Crystal record: Sc2Ni2N3Br3 (P-6m2)

This crystal was derived from Y2Mn2N3Cl3 (P-6m2; itself made from YMnO3 by substitution) by replacing Y by In, then replacing In by Sc, then replacing Mn by Ni, then replacing Cl by Br.

Structure relaxed by PBE in our DFT code. Relaxed separately: the machine-learned potential PET-OMat-S.

Computing times, on virtual CPUs of a shared Intel Xeon (Granite Rapids) server
Method | k-points | One run
PBE (our DFT code) | 11×11×3 | 1.7 min on 2 CPUs
PET-OMat-S | n/a | under 1 s on 1 CPU
One run is the wall time to compute the 10-atom cell from scratch, at fixed geometry with those k-points, plus any analysis of its bands, orbitals and charges, which differs between methods.

A machine-learned potential finds that this structure, once disturbed, distorts and gains at least 185 meV per atom. The density of states is a broadened average over interpolated bands, and can be 20% or more from the value at the Fermi level itself. The formation energy's elemental references include the Br2 molecule. Bulk Sc2Ni2N3Br3 was computed with parallel spins. At its relaxed geometry under PBE, the lower of two antiparallel starts ends within 15 meV per magnetic atom, so the true order is left open.

Hexagonal, P-6m2 (No. 187), with a = 3.667 Å, c = 14.481 Å
N 2h (1/3, 2/3, 0.1449), 1b (0, 0, 1/2)
Br 2i (2/3, 1/3, 0.3233), 1a (0, 0, 0)
Ni 1f (2/3, 1/3, 1/2), 1c (1/3, 2/3, 0)
Sc 2g (0, 0, 0.1874)

Formation energy (eV/atom): PBE gives −0.316, PET-OMat-S gives −0.375
Spin moment per atom (μB): PBE gives 0.24
Volume per atom (Å³): PBE gives 16.86, PET-OMat-S gives 16.70
Density of states at E_F (states/eV per atom): PBE gives 0.35

It has no band gap in PBE, and the states at the Fermi level are mainly Ni d and N p. Local-orbital LDA in the program CP2K disagrees on the density of states at E_F, giving 0.75 states/eV per atom.

At 0 K, PET-OMat-S finds it unstable, with imaginary vibration at the zone centre (down to 193i cm⁻¹).